HfPt5 (Cmmm)

This crystal was derived from TiIr5 (Cmmm) by replacing Ir by Ru, then replacing Ru by Pt, then replacing Ti by Hf.

Structure relaxed by r2SCAN in our DFT code. Relaxed separately: the hybrid HSE06 (our DFT code), PBEsol (our DFT code) and the machine-learned potential SevenNet-0.

Computing times, on virtual CPUs of a shared AMD EPYC server
Method | k-points | One run
r2SCAN (our DFT code) | 10×10×9 | 88 s on 1 CPU
r2SCAN (VASP) | 10×10×9 | not given
PBEsol (our DFT code) | 10×10×9 | 62 s on 1 CPU
MS-B86bl (VASP) | 10×10×9 | not given
r2SCAN (our DFT code, second run) | 10×10×9 | 54 s on 1 CPU
HSE06 (our DFT code) | 8×8×7 | 48 s on 8 CPUs
HSEsol (our DFT code) | 8×8×7 | 52 s on 6 CPUs
SevenNet-0 | n/a | under 1 s on 1 CPU
One run is the wall time to compute the 6-atom cell from scratch, at fixed geometry with those k-points, plus any analysis of its bands, orbitals and charges, which differs between methods.

HSE06 tends to make a metal's bands too wide and its moments too large, so a GGA is often nearer to measurement. The density of states is a broadened average over interpolated bands, and can be 20% or more from the value at the Fermi level itself.

data_HfPt5
_symmetry_space_group_name_H-M 'Cmmm'
_symmetry_Int_Tables_number 65
_cell_length_a 3.95
_cell_length_b 12.02
_cell_length_c 4.013
_cell_angle_alpha 90
_cell_angle_beta 90
_cell_angle_gamma 90
loop_
_atom_site_label
_atom_site_fract_x
_atom_site_fract_y
_atom_site_fract_z
Hf1 0 0 0
Pt1 0 0.5 0.5
Pt2 0 0.3388 0
Pt3 0 0.1676 0.5

At 0 K, r2SCAN finds no imaginary vibration at the zone centre.

Formation energy (eV/atom): r2SCAN gives −0.785, HSE06 gives −0.867, PBEsol gives −0.740, SevenNet-0 gives −0.744
Volume per atom (Å³): r2SCAN gives 15.88, HSE06 gives 15.78, PBEsol gives 15.60, SevenNet-0 gives 16.31
Bulk modulus (GPa): HSE06 gives 248, PBEsol gives 260, SevenNet-0 gives 201
Density of states at E_F (states/eV per atom): r2SCAN gives 0.69, HSE06 gives 0.50, PBEsol gives 0.73
Shear modulus (GPa): HSE06 gives 90, PBEsol gives 97, SevenNet-0 gives 30
Debye temperature from elasticity (K): HSE06 gives 282, PBEsol gives 291, SevenNet-0 gives 166
Highest phonon at Γ (cm⁻¹): r2SCAN gives 172, HSE06 gives 176, PBEsol gives 176, SevenNet-0 gives 122

It has no band gap in r2SCAN, and the states at the Fermi level are mainly Pt d. It has none in HSE06 or HSEsol either.